Crystal record: Sr2YAgTe4 (P2/m)

This crystal was derived from Sr2YAgSe4 (P2/m) by replacing Se by Te.

Method
r2SCAN: meta-GGA DFT (our DFT code), gave the structure
HSE06: hybrid DFT (VASP), at the r2SCAN geometry
PBEsol: plane-wave DFT (our DFT code), relaxed for itself

Computing times, on virtual CPUs of a shared AMD EPYC server
Method | k-points | One run
r2SCAN (our DFT code) | 4×6×4 | 92 s on 1 CPU
PBEsol (our DFT code) | 4×6×4 | 58 s on 1 CPU
r2SCAN+SOC (our DFT code) | 4×6×4 | 1.7 min on 2 CPUs
DD-RSH-CAM (VASP) | 2×4×2 | not given
HSE06 (VASP) | 2×4×2 | not given
One run is the wall time to compute the 8-atom cell from scratch, at fixed geometry with those k-points, plus any analysis of its bands, orbitals and charges, which differs between methods. One run of DD-RSH-CAM (VASP) leaves out the run for its permittivity. Semilocal runs correct the energies, forces and stresses of HSE06 (VASP) for a coarse k-mesh, and a single run's time leaves them out.

A machine-learned potential finds that this structure, once disturbed, distorts and gains at least 16 meV per atom. Spin-orbit coupling is left out of the properties listed below, though the crystal holds Te. The HSE06 k-mesh is coarse, which can put its gap about 0.05 eV off.

Structure
The crystal is monoclinic (P2/m). Its primitive cell in JSON:
{"lattice_angstrom": [[7.8545, 0.0, 0.0279], [0.0, 4.5519, 0.0], [-2.7112, 0.0, 7.4407]], "species": ["Te", "Te", "Te", "Te", "Sr", "Sr", "Y", "Ag"], "fractional": [[0.231, 0.0, 0.7387], [0.769, 0.0, 0.2613], [0.2234, 0.5, 0.2433], [0.7766, 0.5, 0.7567], [0.5, 0.5, 0.0], [0.5, 0.0, 0.5], [0.0, 0.5, 0.5], [0.0, 0.0, 0.0]]}

Properties
Property | r2SCAN | HSE06 | PBEsol
Band gap (eV) | 0.79 | 1.18 | 0.23
Formation energy (eV/atom) | −1.497 | n/a | −1.241
Volume per atom (Å³) | 33.30 | n/a | 31.71
Bulk modulus (GPa) | n/a | n/a | 45
Harmonic-mean electron mass (m_e) | 0.398 | 0.376 | n/a

In r2SCAN the gap is indirect; the valence edge is mainly Te p; the conduction edge is mainly Y d and Sr d.

Stability
At 0 K, r2SCAN finds a vibration that is very soft or unstable.